Cubic LuWF6 from first principles

This crystal was modelled from ScWF6 (R-3) by replacing Sc by Lu.

Method
r2SCAN: meta-GGA DFT (our DFT code), gave the structure
HSE06: hybrid DFT (our DFT code), relaxed for itself
PBEsol: plane-wave DFT (our DFT code), relaxed for itself
r2SCAN+SOC: meta-GGA DFT (our DFT code), relaxed for itself

Computing times, on virtual CPUs of a shared AMD EPYC server
Method | k-points | One run
r2SCAN (our DFT code) | 9×9×9 | 42 s on 1 CPU
r2SCAN (VASP) | 9×9×9 | not given
PBEsol (our DFT code) | 9×9×9 | 25 s on 1 CPU
OFR2 (VASP) | 9×9×9 | not given
r2SCAN+SOC (our DFT code) | 9×9×9 | 2 min on 2 CPUs
HSE06 (our DFT code) | 7×7×7 | 89 s on 6 CPUs
One run is the wall time to compute the 8-atom cell from scratch, at fixed geometry with those k-points, plus any analysis of its bands, orbitals and charges, which differs between methods.

HSE06 tends to make a metal's bands too wide and its moments too large, so a GGA is often nearer to measurement. The density of states is a broadened average over interpolated bands, and can be 20% or more from the value at the Fermi level itself. A review of the runs doubts the highest phonon at Γ from HSE06 (our DFT code), as the result may have an error that comes from the set-up or the analysis.

Structure
The crystal is cubic (Fm-3m). Its primitive cell in POSCAR format:
LuWF6
1.0
2.9468 1.7014 4.8122
-2.9468 1.7014 4.8122
0 -3.4027 4.8122
F Lu W
6 1 1
Direct
0.7446 0.7446 0.2554
0.2554 0.2554 0.7446
0.7446 0.2554 0.7446
0.2554 0.7446 0.2554
0.2554 0.7446 0.7446
0.7446 0.2554 0.2554
0 0 0
0.5 0.5 0.5

Properties
Property | r2SCAN | HSE06 | PBEsol | r2SCAN+SOC
Formation energy (eV/atom) | −2.997 | −2.816 | −2.759 | −3.034
Volume per atom (Å³) | 18.09 | 18.18 | 17.90 | 18.17
Bulk modulus (GPa) | n/a | n/a | 98 | n/a
Density of states at E_F (states/eV per atom) | 1.73 | 1.59 | 1.63 | 1.13
Shear modulus (GPa) | n/a | n/a | 25 | n/a
Highest phonon at Γ (cm⁻¹) | 635 | 529 | 625 | n/a

It has no band gap in r2SCAN, and the states at the Fermi level are mainly W d. It has none in HSE06 either.

Stability
At 0 K, r2SCAN finds no imaginary vibration at the zone centre, though HSE06 finds it unstable, with imaginary vibration at the zone centre (down to 1465i cm⁻¹).